Computed properties of LiSmPd2P2 (P-3m1)

This crystal was built from LiSmCu2P2 (P-3m1) by replacing Cu by Pd.

How was it computed?
PBEsol: plane-wave DFT (VASP), gave the structure
r2SCAN+SOC: meta-GGA DFT (VASP), at the PBEsol geometry
PET-OMat-S: machine-learned potential, relaxed for itself

Computing times, on virtual CPUs of a shared Intel Xeon server
Method | k-points | One run
PBEsol (VASP) | 11×11×6 | not given
r2SCAN+SOC (VASP) | 11×11×6 | not given
PET-OMat-S | n/a | under 1 s on 1 CPU
PBEsol+DMFT (w2dynamics) | 12×12×8 | 5.2 min on 8 CPUs
One run is the wall time to compute the 6-atom cell from scratch, at fixed geometry with those k-points, plus any analysis of its bands, orbitals and charges, which differs between methods. DMFT's k-points and times are for primitive cells, which can have fewer atoms, and one run covers its bands and all the iterations of its loop.

The formation energy's elemental references include orthorhombic P. PBEsol: Without U the 4f levels lie too near the Fermi level. r2SCAN+SOC: Without U the 4f levels lie too near the Fermi level; the spins' axis needn't be the easy one; such a functional's orbital moments tend to be too small, by 30 to 50% in metallic Fe and Co and several times over in CoO; the orbital moments and any gap depend on which of an open shell's states the run finds, which needn't be the lowest. The spins were started parallel, and another order may lie lower.

Where are the atoms?
The crystal is trigonal (P-3m1). Its primitive cell in fractional coordinates:
a, b, c = 4.1, 4.1, 6.592 Å; α, β, γ = 90°, 90°, 120°
Li 0 0 0
P 0.3333 0.6667 0.7722
P 0.6667 0.3333 0.2278
Pd 0.3333 0.6667 0.1593
Pd 0.6667 0.3333 0.8407
Sm 0 0 0.5

What does the calculation predict?
Property | Method and value
Formation energy (eV/atom) | PBEsol gives −0.965, PET-OMat-S gives −0.980
Spin moment per atom (μB) | PBEsol gives 0.92, r2SCAN+SOC gives 0.91
Volume per atom (Å³) | PBEsol gives 15.99, PET-OMat-S gives 16.50
Bulk modulus (GPa) | PET-OMat-S gives 110

It has no band gap in PBEsol, and the states at the Fermi level are mainly Sm f. OFR2 in the program VASP has no result, as it failed a test of convergence. Dynamical mean-field theory (PBEsol+DMFT in w2dynamics; U = 5.1 eV and J = 0.7 eV on Pd d; a static U of 2 eV on P p; no 4f states) describes the paramagnet at 600 K. Such results depend on U and J, and some true Mott insulators stay metals. The paramagnet is a Fermi liquid. It has a mass enhancement of 1.0 and no large unscreened d moment.

What is known of its stability?
At 0 K, PET-OMat-S finds no imaginary vibration in a supercell of 48 atoms.